Computed properties of Y2Pt6P (C2/m)

The starting structure is a calculated one from the Alexandria database (agm005744589).

Method
The geometry is from r2SCAN (our DFT code, 500 eV cutoff) under symmetry constraints. Values from PBEsol (our DFT code), the machine-learned potential PET-MAD-S 1.6 and the hybrid HSEsol (our DFT code) follow a separate relaxation.

Computing times, on virtual CPUs of a shared AMD EPYC server
Method | k-points | One run
r2SCAN (our DFT code) | 7×7×6 | 50 s on 2 CPUs
r2SCAN (VASP) | 7×7×6 | not given
PBEsol (our DFT code) | 7×7×6 | 79 s on 1 CPU
revTPSS (VASP) | 7×7×6 | not given
TM (VASP) | 7×7×6 | not given
HSEsol (our DFT code) | 7×7×6 | 50 s on 8 CPUs
HSE06 (our DFT code) | 7×7×6 | 63 s on 8 CPUs
PET-MAD-S 1.6 | n/a | under 1 s on 1 CPU
One run is the wall time to compute the 9-atom cell from scratch, at fixed geometry with those k-points, plus any analysis of its bands, orbitals and charges, which differs between methods.

The formation energy's elemental references include orthorhombic P. HSEsol tends to make a metal's bands too wide and its moments too large, so a GGA is often nearer to measurement. HSEsol is HSE06's screened hybrid on PBEsol in place of PBE. The density of states is a broadened average over interpolated bands, and can be 20% or more from the value at the Fermi level itself.

Structure
The crystal is monoclinic (C2/m). Its primitive cell in fractional coordinates:
a, b, c = 5.583, 5.583, 6.006 Å; α, β, γ = 101.69°, 101.69°, 60.09°
P 0 0 0
Y 0.3579 0.3579 0.1467
Y 0.6421 0.6421 0.8533
Pt 0.1257 0.1257 0.7114
Pt 0.8743 0.8743 0.2886
Pt 0.8794 0.3844 0.3053
Pt 0.1206 0.6156 0.6947
Pt 0.6156 0.1206 0.6947
Pt 0.3844 0.8794 0.3053

Properties
Property | r2SCAN | PBEsol | PET-MAD-S 1.6 | HSEsol
Formation energy (eV/atom) | −1.071 | −0.995 | −1.062 | n/a
Bulk modulus (GPa) | n/a | 188 | 164 | 195
Density of states within 0.4 eV of E_F (states/eV per atom) | 0.35 | 0.37 | n/a | 0.28
Shear modulus (GPa) | n/a | 61 | 49 | 65

Stability
At 0 K, PBEsol finds no imaginary vibration at the zone centre.